Relaxed structures: Zr2Ge3SiN8

One point defect at a time was put into Zr2Ge3SiN8: N vacancy (next to 3 Ge); Ge vacancy (4-fold site); Zr vacancy. The perfect cell has 28 atoms. Its lattice was held, and the atoms relaxed.

Zr2Ge3SiN8 (Imm2), relaxed in r2SCAN (VASP):
{"group": "Imm2", "cell": {"a": 5.96, "b": 6.02, "c": 8.682}, "sites": [["Ge", "2b", 0, 0.5, 0.7468], ["Ge", "4c", 0.2497, 0, 0.888], ["N", "4c", 0.2449, 0, 0.6089], ["N", "4c", 0.2493, 0.5, 0.6167], ["N", "4d", 0, 0.2239, 0.8719], ["N", "4d", 0, 0.2599, 0.3818], ["Si", "2a", 0, 0, 0.5027], ["Zr", "4d", 0, 0.2568, 0.133]]}

Zr2Ge3SiN8 (Imm2), relaxed in PBEsol (VASP):
{"group": "Imm2", "cell": {"a": 5.957, "b": 6.002, "c": 8.675}, "sites": [["Ge", "2b", 0, 0.5, 0.7477], ["Ge", "4c", 0.2496, 0, 0.8886], ["N", "4c", 0.2466, 0, 0.6072], ["N", "4c", 0.2494, 0.5, 0.6169], ["N", "4d", 0, 0.2236, 0.8722], ["N", "4d", 0, 0.2595, 0.3817], ["Si", "2a", 0, 0, 0.5014], ["Zr", "4d", 0, 0.257, 0.1339]]}

A neutral N vacancy (next to 3 Ge) in Zr2Ge3SiN8 (Imm2), 28-atom cell, relaxed in r2SCAN (VASP):
27
Lattice="-5.9601 0 0 0 -6.0198 0 0 0 8.6817" pbc="T T T"
N -4.449 -3.056 0.853
N -1.511 -3.056 0.853
N -4.474 -0.041 0.968
N -1.486 -0.041 0.968
Zr 0 -4.485 1.14
Zr 0 -1.572 1.081
Ge -2.98 -5.946 2.161
N 0 -4.374 3.339
N -2.98 -1.944 3.251
N 0 -1.549 3.317
Ge -4.58 -2.913 3.546
Ge -1.381 -2.913 3.546
Si 0 -5.976 4.329
N -4.476 -5.983 5.161
N -1.484 -5.983 5.161
N -4.493 -2.99 5.441
N -1.468 -2.99 5.441
Zr -2.98 -4.523 5.536
Zr -2.98 -1.408 5.503
Ge 0 -3.032 6.581
N 0 -1.344 7.534
N 0 -4.714 7.551
N -2.98 -4.601 7.615
N -2.98 -1.451 7.629
Ge -4.471 -0.015 7.738
Ge -1.489 -0.015 7.738
Si -2.98 -3.006 8.67

A neutral N vacancy (next to 3 Ge) in Zr2Ge3SiN8 (Imm2), 28-atom cell, relaxed in PBEsol (VASP):
27
Lattice="-5.9568 0 0 0 -6.0017 0 0 0 8.6745" pbc="T T T"
N -4.452 -3.05 0.861
N -1.505 -3.05 0.861
N -4.471 -0.043 0.974
N -1.486 -0.043 0.974
Zr 0 -4.475 1.144
Zr 0 -1.565 1.085
Ge -2.978 -5.925 2.173
N -2.978 -1.933 3.249
N 0 -4.359 3.333
N 0 -1.538 3.307
Ge -4.576 -2.904 3.536
Ge -1.381 -2.904 3.536
Si 0 -5.955 4.312
N -4.464 -5.961 5.144
N -1.493 -5.961 5.144
N -4.488 -2.979 5.432
N -1.469 -2.979 5.432
Zr -2.978 -4.506 5.542
Zr -2.978 -1.403 5.502
Ge 0 -3.027 6.574
N 0 -4.702 7.549
N 0 -1.345 7.53
N -2.978 -4.583 7.614
N -2.978 -1.454 7.623
Ge -4.469 -0.02 7.731
Ge -1.488 -0.02 7.731
Si -2.978 -2.999 8.663

A neutral Ge vacancy (4-fold site) in Zr2Ge3SiN8 (Imm2), 28-atom cell, relaxed in r2SCAN (VASP) (doubtful: the cell, or its vacuum, may be too small for this result):
27
Lattice="-5.9601 0 0 0 -6.0198 0 0 0 8.6817" pbc="T T T"
N -4.45 -3.01 0.827
N -1.51 -3.01 0.827
N -4.56 0 0.916
N -1.4 0 0.916
Zr 0 -4.487 1.112
Zr 0 -1.532 1.112
N 0 -4.415 3.332
N -2.98 -3.874 3.326
N -2.98 -2.146 3.326
N 0 -1.605 3.332
Ge -4.647 -3.01 3.623
Ge -1.314 -3.01 3.623
Si 0 0 4.305
N -4.468 0 5.125
N -1.492 0 5.125
Zr -2.98 -4.566 5.485
N -4.504 -3.01 5.484
N -1.456 -3.01 5.484
Zr -2.98 -1.453 5.485
Ge 0 -3.01 6.612
N 0 -4.678 7.517
N 0 -1.341 7.517
N -2.98 -4.591 7.607
N -2.98 -1.429 7.607
Ge -4.483 0 7.732
Ge -1.477 0 7.732
Si -2.98 -3.01 8.644

A neutral Ge vacancy (4-fold site) in Zr2Ge3SiN8 (Imm2), 28-atom cell, relaxed in PBEsol (VASP) (doubtful: the cell, or its vacuum, may be too small for this result):
27
Lattice="-5.9568 0 0 0 -6.0017 0 0 0 8.6745" pbc="T T T"
N -4.456 -3.001 0.826
N -1.501 -3.001 0.826
N -4.551 0 0.919
N -1.406 0 0.919
Zr 0 -4.479 1.113
Zr 0 -1.523 1.113
N 0 -4.41 3.325
N -2.978 -3.851 3.325
N -2.978 -2.151 3.325
N 0 -1.592 3.325
Ge -4.652 -3.001 3.621
Ge -1.305 -3.001 3.621
Si 0 0 4.301
N -4.459 0 5.121
N -1.498 0 5.121
Zr -2.978 -4.551 5.48
N -4.5 -3.001 5.482
N -1.456 -3.001 5.482
Zr -2.978 -1.45 5.48
Ge 0 -3.001 6.614
N 0 -4.665 7.514
N 0 -1.337 7.514
N -2.978 -4.57 7.595
N -2.978 -1.431 7.595
Ge -4.481 0 7.723
Ge -1.476 0 7.723
Si -2.978 -3.001 8.628

A neutral Zr vacancy in Zr2Ge3SiN8 (Imm2), 28-atom cell, relaxed in r2SCAN (VASP):
27
Lattice="-5.9601 0 0 0 -6.0198 0 0 0 8.6817" pbc="T T T"
Si -2.98 -3.067 0.062
Zr 0 -4.378 1.03
N -4.361 -3.026 1.074
N -1.6 -3.026 1.074
N -4.473 -5.997 1.161
N -1.487 -5.997 1.161
Ge -2.98 -5.983 2.236
Ge -4.467 -2.884 3.045
Ge -1.493 -2.884 3.045
N -2.98 -4.288 3.233
N 0 -4.349 3.218
N -2.98 -1.62 3.221
N 0 -1.566 3.259
Si 0 -5.95 4.181
N -4.488 -5.991 5.093
N -1.472 -5.991 5.093
N -4.461 -2.985 5.432
N -1.499 -2.985 5.432
Zr -2.98 -1.449 5.437
Zr -2.98 -4.515 5.508
Ge 0 -3.048 6.495
N 0 -4.77 7.587
N 0 -1.396 7.559
N -2.98 -4.696 7.726
N -2.98 -1.506 7.714
Ge -4.47 -0.212 7.98
Ge -1.491 -0.212 7.98

A neutral Zr vacancy in Zr2Ge3SiN8 (Imm2), 28-atom cell, relaxed in PBEsol (VASP):
27
Lattice="-5.9568 0 0 0 -6.0017 0 0 0 8.6745" pbc="T T T"
Si -2.978 -3.062 0.057
Zr 0 -4.359 1.029
N -4.364 -3.007 1.074
N -1.592 -3.007 1.074
N -4.479 -5.975 1.163
N -1.478 -5.975 1.163
Ge -2.978 -5.962 2.234
Ge -4.466 -2.877 3.054
Ge -1.491 -2.877 3.054
N -2.978 -4.276 3.238
N 0 -4.348 3.21
N -2.978 -1.61 3.226
N 0 -1.571 3.262
Si 0 -5.942 4.168
N -4.477 -5.975 5.089
N -1.479 -5.975 5.089
N -4.457 -2.978 5.417
N -1.5 -2.978 5.417
Zr -2.978 -1.445 5.44
Zr -2.978 -4.504 5.511
Ge 0 -3.04 6.488
N 0 -1.39 7.547
N 0 -4.751 7.581
N -2.978 -4.682 7.718
N -2.978 -1.506 7.701
Ge -4.466 -0.206 7.97
Ge -1.491 -0.206 7.97
